Relaxed structures: CaAl2B2O7

In CaAl2B2O7, a fraction x of the Al atoms was replaced by Ga. Every composition used one cell of 24 atoms with 4 of these sites, and the atoms and the lattice relaxed.

CaAl2B2O7 (R-3c), relaxed in r2SCAN (VASP):
{"group": "R-3c", "cell": {"a": 4.829, "c": 46.669}, "sites": [["Al", "12c", 0, 0, 0.214], ["B", "12c", 0, 0, 0.1342], ["Ca", "6b", 0, 0, 0], ["O", "6a", 0, 0, 0.25], ["O", "36f", 0.0311, 0.4042, 0.0315]]}

CaAl2B2O7 (R-3c), relaxed in PBEsol (VASP):
{"group": "R-3c", "cell": {"a": 4.832, "c": 46.65}, "sites": [["Al", "12c", 0, 0, 0.2139], ["B", "12c", 0, 0, 0.1345], ["Ca", "6b", 0, 0, 0], ["O", "6a", 0, 0, 0.25], ["O", "36f", 0.0317, 0.4015, 0.5313]]}

Ca2Al3GaB4O14 (R3), relaxed in PBEsol (VASP):
{"group": "R3", "cell": {"a": 4.844, "c": 46.951}, "sites": [["Al", "3a", 0, 0, 0.2139], ["Al", "3a", 0, 0, 0.2856], ["Al", "3a", 0, 0, 0.7871], ["B", "3a", 0, 0, 0.1353], ["B", "3a", 0, 0, 0.3649], ["B", "3a", 0, 0, 0.6339], ["B", "3a", 0, 0, 0.8657], ["Ca", "3a", 0, 0, 0.5005], ["Ca", "3a", 0, 0, 0.9988], ["Ga", "3a", 0, 0, 0.7142], ["O", "3a", 0, 0, 0.2498], ["O", "3a", 0, 0, 0.7513], ["O", "9b", 0.0169, 0.7245, 0.364], ["O", "9b", 0.0318, 0.4027, 0.5314], ["O", "9b", 0.0693, 0.7041, 0.8028], ["O", "9b", 0.0703, 0.3649, 0.3015]]}

CaAlGaB2O7 (R3c), relaxed in PBEsol (VASP):
{"group": "R3c", "cell": {"a": 4.857, "c": 47.242}, "sites": [["Al", "6a", 0, 0, 0.2134], ["B", "6a", 0, 0, 0.1349], ["B", "6a", 0, 0, 0.3654], ["Ca", "6a", 0, 0, 0.0007], ["Ga", "6a", 0, 0, 0.2858], ["O", "6a", 0, 0, 0.2489], ["O", "18b", 0.0317, 0.4049, 0.0311], ["O", "18b", 0.0589, 0.3744, 0.8026]]}

Ca2AlGa3B4O14 (R3), relaxed in PBEsol (VASP):
{"group": "R3", "cell": {"a": 4.87, "c": 47.551}, "sites": [["Al", "3a", 0, 0, 0.2867], ["B", "3a", 0, 0, 0.1352], ["B", "3a", 0, 0, 0.3643], ["B", "3a", 0, 0, 0.6345], ["B", "3a", 0, 0, 0.8657], ["Ca", "3a", 0, 0, 0.5005], ["Ca", "3a", 0, 0, 0.9988], ["Ga", "3a", 0, 0, 0.2146], ["Ga", "3a", 0, 0, 0.7131], ["Ga", "3a", 0, 0, 0.7864], ["O", "3a", 0, 0, 0.2513], ["O", "3a", 0, 0, 0.7497], ["O", "9b", 0.0184, 0.2919, 0.3633], ["O", "9b", 0.0199, 0.7274, 0.8648], ["O", "9b", 0.0606, 0.3744, 0.8028], ["O", "9b", 0.0728, 0.7076, 0.3021]]}

CaGa2B2O7 (R-3c), relaxed in PBEsol (VASP):
{"group": "R-3c", "cell": {"a": 4.883, "c": 47.853}, "sites": [["B", "12c", 0, 0, 0.135], ["Ca", "6b", 0, 0, 0], ["Ga", "12c", 0, 0, 0.2136], ["O", "6a", 0, 0, 0.25], ["O", "36f", 0.0204, 0.2921, 0.864]]}
